Hf3ZrSe3Te5 (P3m1)

The starting structure is that of HfTe2 (P-3m1), with 1/4 of the Hf replaced by Zr and 3/8 of the Te replaced by Se in one ordered arrangement.

r2SCAN+D3(BJ): meta-GGA DFT (VASP), gave the structure
HSE06+D3(BJ): hybrid DFT (VASP), relaxed for itself
rev-vdW-DF2: plane-wave DFT (VASP), relaxed for itself
N12-SX: hybrid DFT (VASP), at the r2SCAN+D3(BJ) geometry

Computing times, on virtual CPUs of a shared Intel Xeon server
Method | k-points | One run
r2SCAN+D3(BJ) (VASP) | 9×9×1 | not given
r2SCAN+D3(BJ) (GPAW) | 9×9×1 | 7.9 min on 8 CPUs
rev-vdW-DF2 (VASP) | 9×9×1 | not given
r2SCAN+rVV10 (VASP) | 9×9×1 | not given
N12-SX (VASP) | 8×8×1 | not given
HSE06+D3(BJ) (VASP) | 8×8×1 | not given
One run is the wall time to compute the 12-atom cell from scratch, at fixed geometry with those k-points, plus any analysis of its bands, orbitals and charges, which differs between methods. N12-SX (VASP) takes its exact exchange from every second k-point along each axis. HSE06+D3(BJ) (VASP) takes its exact exchange from every second k-point along each axis.

HSE06+D3(BJ) (VASP): In tests on layered crystals, this functional made a layer's own lattice about 1% too small, and put the layers about 3% too close. HSE06+D3(BJ) tends to make a metal's bands too wide and its moments too large, so a GGA is often nearer to measurement. N12-SX tends to make a metal's bands too wide and its moments too large, so a GGA is often nearer to measurement. N12-SX is a screened hybrid of the Minnesota family, on a nonseparable gradient form that was fitted to molecules and solids. The density of states is a broadened average over interpolated bands, and can be 20% or more from the value at the Fermi level itself.

The crystal is trigonal (P3m1). Its primitive cell in extended XYZ format, in Å:
12
Lattice="3.8908 0 0 -1.9454 3.3695 0 0 0 26.2629" pbc="T T T"
Se 1.945 1.123 4.885
Se 1.945 1.123 18.196
Se 1.945 1.123 24.626
Zr 0 0 26.095
Te 0 2.246 1.686
Te 0 2.246 8.138
Te 1.945 1.123 11.446
Te 0 2.246 14.996
Te 0 2.246 21.451
Hf 0 0 6.327
Hf 0 0 13.22
Hf 0 0 19.641

Formation energy (eV/atom): r2SCAN+D3(BJ) gives −1.206, HSE06+D3(BJ) gives −1.194, rev-vdW-DF2 gives −1.023
Volume per atom (Å³): r2SCAN+D3(BJ) gives 28.69, HSE06+D3(BJ) gives 26.27, rev-vdW-DF2 gives 28.04
Density of states within 0.4 eV of E_F (states/eV per atom): r2SCAN+D3(BJ) gives 0.19, HSE06+D3(BJ) gives 0.15, rev-vdW-DF2 gives 0.27, N12-SX gives 0.13

It has no band gap in r2SCAN+D3(BJ), and the states at the Fermi level are mainly Hf d and Zr d. It has none in N12-SX or HSE06+D3(BJ) either.